Relaxed structures: Sn4S7Se

Sheets with different numbers of (100) layers were taken from layered Sn4S7Se, stacked as in the bulk. Indices refer to the conventional cell of the ordered crystal (Cm). On the hexagonal axes of the simpler crystal in which S and Se aren't told apart, (100) is of the type {0001}. Each sheet stands free in vacuum, and its atoms and in-plane lattice relaxed.

Sn4S7Se (Cm), relaxed in PBE+D3 (CP2K):
{"group": "Cm", "cell": {"a": 13.442, "b": 3.74, "c": 12.941, "beta": 118.72}, "sites": [["S", "2a", 0.1259, 0, 0.8951], ["S", "2a", 0.1261, 0.5, 0.1464], ["S", "2a", 0.1275, 0.5, 0.6475], ["S", "2a", 0.1276, 0, 0.3976], ["S", "2a", 0.375, 0.5, 0.6036], ["S", "2a", 0.3753, 0, 0.8518], ["S", "2a", 0.3762, 0, 0.3574], ["Se", "2a", 0.3628, 0.5, 0.0986], ["Sn", "2a", 0.0006, 0, 0.9988], ["Sn", "2a", 0.0016, 0.5, 0.2526], ["Sn", "2a", 0.0016, 0, 0.5016], ["Sn", "2a", 0.4999, 0, 0.7489]]}

A sheet of Sn4S7Se (Cm), 1 layer, relaxed in PBE+D3 (CP2K):
12
Lattice="3.7307 0 0 0 12.901 0 0 0 16.1132" pbc="T T F"
Se 0 2.151 6.446
S 1.865 5.423 6.648
S 1.865 11.772 6.638
S 0 8.602 6.672
Sn 1.865 3.243 8.097
Sn 0 6.462 8.149
Sn 0 12.88 8.104
Sn 1.865 9.668 8.162
S 1.865 1.082 9.58
S 0 4.288 9.603
S 0 10.764 9.637
S 1.865 7.522 9.652

A sheet of Sn4S7Se (Cm), 2 layers, relaxed in PBE+D3 (CP2K):
24
Lattice="3.7364 0 0 0 12.9229 0 0 0 21.9542" pbc="T T F"
Se 0 2.161 6.437
S 1.868 5.428 6.63
S 0 8.605 6.627
S 1.868 11.803 6.609
Sn 1.868 3.255 8.087
Sn 0 6.472 8.127
Sn 1.868 9.678 8.104
Sn 0 12.905 8.081
S 1.868 1.085 9.555
S 0 4.302 9.586
S 1.868 7.545 9.611
S 0 10.767 9.579
Se 1.868 11.861 12.359
S 0 2.195 12.516
S 1.868 5.396 12.519
S 0 8.587 12.516
Sn 0 0.028 13.997
Sn 1.868 3.253 13.994
Sn 0 6.466 14.003
Sn 1.868 9.682 13.994
S 1.868 1.095 15.484
S 0 4.32 15.491
S 1.868 7.547 15.49
S 0 10.778 15.474
